Relaxed structures: CuSbCl4

In CuSbCl4, every Sb atom was replaced by As or Bi. Each began in the structure of CuSbCl4, and the atoms and the lattice relaxed within its symmetry.

CuSbCl4 (C2/m), unstable to distortion according to a learned potential, relaxed in PBE+D3(BJ) (Quantum ESPRESSO):
{"group": "C2/m", "cell": {"a": 11.877, "b": 3.758, "c": 6.626, "beta": 96.51}, "sites": [["Cl", "4i", 0.11, 0.5, 0.8708], ["Cl", "4i", 0.1372, 0, 0.3707], ["Cu", "2a", 0, 0, 0], ["Sb", "2d", 0, 0.5, 0.5]]}

CuBiCl4 (C2/m), unstable to distortion according to a learned potential, relaxed in PBE+D3(BJ) (Quantum ESPRESSO):
{"group": "C2/m", "cell": {"a": 11.897, "b": 3.826, "c": 6.695, "beta": 96.77}, "sites": [["Bi", "2d", 0, 0.5, 0.5], ["Cl", "4i", 0.1106, 0.5, 0.877], ["Cl", "4i", 0.1386, 0, 0.367], ["Cu", "2a", 0, 0, 0]]}

CuAsCl4 (C2/m), held on the lattice of CuSbCl4, relaxed in PBE+D3(BJ) (Quantum ESPRESSO):
{"group": "C2/m", "cell": {"a": 11.888, "b": 3.759, "c": 6.631, "beta": 96.46}, "sites": [["As", "2d", 0, 0.5, 0.5], ["Cl", "4i", 0.1009, 0.5, 0.852], ["Cl", "4i", 0.1264, 0, 0.3897], ["Cu", "2a", 0, 0, 0]]}
